Hexagonal Ta2Nb3N5 from first principles

The starting structure is that of NbN (P-6m2), with 2/5 of the Nb replaced by Ta in one ordered arrangement.

PBEsol: plane-wave DFT (VASP), gave the structure
SevenNet-l3i5: machine-learned potential, relaxed for itself

Computing times, on virtual CPUs of a shared server
Method | k-points | One run
PBEsol (VASP) | 13×13×2 | 3.7 min on 1 CPU
SevenNet-l3i5 | n/a | 1.6 s on 1 CPU
One run is the wall time to compute the 10-atom cell from scratch, at fixed geometry with those k-points, plus any analysis of its bands, orbitals and charges, which differs between methods.

The density of states is a broadened average over interpolated bands, and can be 20% or more from the value at the Fermi level itself. The orbitals' densities at the program's own Fermi level add up to more than the PBEsol density of states. Two such values in three are over 10% too low, and some by half.

data_Ta2Nb3N5
_symmetry_space_group_name_H-M 'P-6m2'
_symmetry_Int_Tables_number 187
_cell_length_a 2.931
_cell_length_b 2.931
_cell_length_c 14.317
_cell_angle_alpha 90
_cell_angle_beta 90
_cell_angle_gamma 120
loop_
_atom_site_label
_atom_site_fract_x
_atom_site_fract_y
_atom_site_fract_z
N1 0.3333 0.6667 0.1998
N2 0.3333 0.6667 0
N3 0.3333 0.6667 0.4001
Nb1 0.6667 0.3333 0.3004
Nb2 0.6667 0.3333 0.5
Ta1 0.6667 0.3333 0.1003

Formation energy (eV/atom): PBEsol gives −1.371, SevenNet-l3i5 gives −1.144
Volume per atom (Å³): PBEsol gives 10.65, SevenNet-l3i5 gives 11.04
Bulk modulus (GPa): SevenNet-l3i5 gives 337
Density of states at E_F (states/eV per atom): PBEsol gives 0.08

It has no band gap in PBEsol, and the states at the Fermi level are mainly Nb d and Ta d.

At 0 K, SevenNet-l3i5 finds no imaginary vibration in a supercell of 40 atoms.